Relaxed structures: PdFe2CoNi

In PdFe2CoNi, a fraction x of the Fe atoms was replaced by Pt. Every composition used one cell of 20 atoms with 8 of these sites, and the atoms and the lattice relaxed.

PdFe2CoNi (P4mm), spin-polarized, relaxed in PBEsol:
{"group": "P4mm", "cell": {"a": 2.745, "c": 15.617}, "sites": [["Co", "1b", 0.5, 0.5, 0.4068], ["Co", "1b", 0.5, 0.5, 0.591], ["Fe", "1a", 0, 0, 0.1205], ["Fe", "1a", 0, 0, 0.315], ["Fe", "1a", 0, 0, 0.4992], ["Fe", "1a", 0, 0, 0.6837], ["Ni", "1b", 0.5, 0.5, 0.2211], ["Ni", "1b", 0.5, 0.5, 0.7709], ["Pd", "1a", 0, 0, 0.8818], ["Pd", "1b", 0.5, 0.5, 0.01]]}

PdPt2CoNi (P4mm), spin-polarized, relaxed in PBEsol:
{"group": "P4mm", "cell": {"a": 2.679, "c": 18.433}, "sites": [["Co", "1a", 0, 0, 0.4013], ["Co", "1a", 0, 0, 0.5992], ["Ni", "1a", 0, 0, 0.2056], ["Ni", "1a", 0, 0, 0.794], ["Pd", "1a", 0, 0, 0.9994], ["Pd", "1b", 0.5, 0.5, 0.8896], ["Pt", "1b", 0.5, 0.5, 0.1098], ["Pt", "1b", 0.5, 0.5, 0.3044], ["Pt", "1b", 0.5, 0.5, 0.5003], ["Pt", "1b", 0.5, 0.5, 0.6963]]}
